PbGe2Se3 (P-3m1)

This crystal was modelled from PbGe2Te3 (P-3m1; itself made from PbSn2Se3 by substitution) by replacing Te by Se.

PBE: plane-wave DFT (Quantum ESPRESSO), gave the structure
PET-MAD-S 1.6: machine-learned potential, relaxed for itself
r2SCAN: meta-GGA DFT (GPAW), relaxed for itself

Computing times, on virtual CPUs of a shared server
Method | k-points | One run
PBE (Quantum ESPRESSO) | 6×6×2 | 3.7 min on 1 CPU
r2SCAN (GPAW) | 6×6×2 | not given
r2SCAN (VASP) | 6×6×2 | not given
PET-MAD-S 1.6 | n/a | under 1 s on 1 CPU
One run is the wall time to compute the 6-atom cell from scratch, at fixed geometry with those k-points, plus any analysis of its bands, orbitals and charges, which differs between methods.

A machine-learned potential finds that this structure, once disturbed, distorts and gains at least 13 meV per atom. Spin-orbit coupling is left out of the properties listed below, though the crystal holds Pb.

data_PbGe2Se3
_symmetry_space_group_name_H-M 'P-3m1'
_symmetry_Int_Tables_number 164
_cell_length_a 4.118
_cell_length_b 4.118
_cell_length_c 10.217
_cell_angle_alpha 90
_cell_angle_beta 90
_cell_angle_gamma 120
loop_
_atom_site_label
_atom_site_fract_x
_atom_site_fract_y
_atom_site_fract_z
Ge1 0.6667 0.3333 0.3445
Se1 0.3333 0.6667 0.1906
Se2 0 0 0.5
Pb1 0 0 0

Band gap (eV): PBE gives 0.06, r2SCAN gives 0.14
Formation energy (eV/atom): PBE gives −0.310, PET-MAD-S 1.6 gives −0.300, r2SCAN gives −0.295
Volume per atom (Å³): PBE gives 25.01, PET-MAD-S 1.6 gives 24.78, r2SCAN gives 24.41
Bulk modulus (GPa): PBE gives 52, PET-MAD-S 1.6 gives 55
Shear modulus (GPa): PBE gives 37, PET-MAD-S 1.6 gives 32
Debye temperature from elasticity (K): PBE gives 268, PET-MAD-S 1.6 gives 251

The PBE gap is so narrow that the bands may be crossed or inverted.

The polar vibrations of monochalcogenides of Ge, Sn or Pb are sensitive to the pseudopotential, the basis and, with a narrow gap or none, the k-mesh. Under one functional, two programs can differ on them by tens of cm⁻¹, and even on whether the cell is stable, so a difference between methods needn't come from the functional. At 0 K, PBE finds it unstable, with imaginary vibration at the zone centre (down to 73i cm⁻¹).